Relaxed structures: NaF

In NaF, one Na atom in 16 was replaced by Co or Ag. All runs used one cell of 32 atoms, in which the atoms and the lattice relaxed.

Co substituting for Na in NaF (Fm-3m), 1 in 16, spin-polarized, relaxed in PBEsol (GPAW):
{"group": "Im-3m", "cell": {"a": 9.23}, "sites": [["Co", "2a", 0, 0, 0], ["F", "8c", 0.25, 0.25, 0.25], ["F", "12d", 0, 0.25, 0.5], ["F", "12e", 0, 0, 0.2441], ["Na", "6b", 0, 0, 0.5], ["Na", "24h", 0, 0.2484, 0.2484]]}

Ag substituting for Na in NaF (Fm-3m), 1 in 16, relaxed in PBEsol (GPAW):
{"group": "Im-3m", "cell": {"a": 9.311}, "sites": [["Ag", "2a", 0, 0, 0], ["F", "8c", 0.25, 0.25, 0.25], ["F", "12d", 0, 0.25, 0.5], ["F", "12e", 0, 0, 0.259], ["Na", "6b", 0, 0, 0.5], ["Na", "24h", 0, 0.2507, 0.2507]]}

Ag substituting for Na in NaF (Fm-3m), 1 in 16, relaxed in LDA (Quantum ESPRESSO):
{"group": "Im-3m", "cell": {"a": 9.095}, "sites": [["Ag", "2a", 0, 0, 0], ["F", "8c", 0.25, 0.25, 0.25], ["F", "12d", 0, 0.25, 0.5], ["F", "12e", 0, 0, 0.2595], ["Na", "6b", 0, 0, 0.5], ["Na", "24h", 0, 0.2507, 0.2507]]}
